Co3Ag3O4 (R-3m)

This crystal was modelled from Cu3O2 (R-3m) by replacing Cu by Au, then replacing 50% of the Au by Ag in an ordered pattern, then replacing Au by Co.

How was it computed?
We optimised the atoms and lattice with plane-wave r2SCAN in our DFT code, keeping the symmetry. For comparison we relaxed it with PBEsol (our DFT code).

Computing times, on virtual CPUs of a shared AMD EPYC server
Method | k-points | One run
r2SCAN (our DFT code) | 6×6×6 | 1.7 min on 1 CPU
PBEsol (our DFT code) | 6×6×6 | 50 s on 1 CPU
r2SCAN (our DFT code, second run) | 6×6×6 | 67 s on 1 CPU
HSE06 (VASP) | 4×4×4 | not given
PBEsol+DMFT (w2dynamics) | 6×6×6 | not given
One run is the wall time to compute the 10-atom cell from scratch, at fixed geometry with those k-points, plus any analysis of its bands, orbitals and charges, which differs between methods. DMFT's k-points and times are for primitive cells, which can have fewer atoms, and one run covers its bands and all the iterations of its loop.

A machine-learned potential finds that this structure, once disturbed, distorts and gains at least 113 meV per atom. r2SCAN tends to overstate a metal's moments. The density of states is a broadened average over interpolated bands, and can be 20% or more from the value at the Fermi level itself. Bulk Co3Ag3O4 was computed with parallel spins. At its relaxed geometry under PBEsol, the lower of two antiparallel starts ends about 75 meV per magnetic atom lower, so the moment, gap and stability given are not the ground state's. That test may not hold for r2SCAN, which finds much larger moments.

What does the calculation predict?
Formation energy (eV/atom): r2SCAN gives −0.202
Spin moment per atom (μB): r2SCAN gives 0.80, PBEsol gives 0.59
Volume per atom (Å³): r2SCAN gives 15.00
Density of states at E_F (states/eV per atom): r2SCAN gives 0.36, PBEsol gives 1.25

It has no band gap in r2SCAN, and the states at the Fermi level are mainly Co d. The machine-learned potential PET-OMat-S disagrees on the volume per atom, giving 16.06 Å³. The hybrid HSE06 in our DFT code has no result, as its electronic state failed the program's own checks. Dynamical mean-field theory (PBEsol+DMFT in w2dynamics; U = 8.1 eV and J = 0.88 eV on Co d; a static U of 8 eV on O p) describes the paramagnet at 600 K. Such results depend on U and J, and some true Mott insulators stay metals. The paramagnet is a bad metal with frozen moments, and no quasiparticles at the Fermi level. It has unscreened d moments of up to 2.7 μB.

What is known of its stability?
At 0 K, r2SCAN finds no imaginary vibration at the zone centre, though PBEsol finds it unstable in this magnetic order.

Where are the atoms?
The crystal is trigonal (R-3m). Its primitive cell in extended XYZ format, in Å:
10
Lattice="0 -3.4407 -4.8764 2.9797 -1.7204 4.8764 -2.9797 -1.7204 4.8764" pbc="T T T"
O 0 -3.441 -2.548
O 0 -3.441 4.244
O 0 -3.441 0.11
O 0 -3.441 7.947
Ag 0 -1.72 1.219
Ag -1.49 -4.301 1.219
Ag 1.49 -4.301 1.219
Co 0 -5.161 3.657
Co 1.49 -2.581 3.657
Co -1.49 -2.581 3.657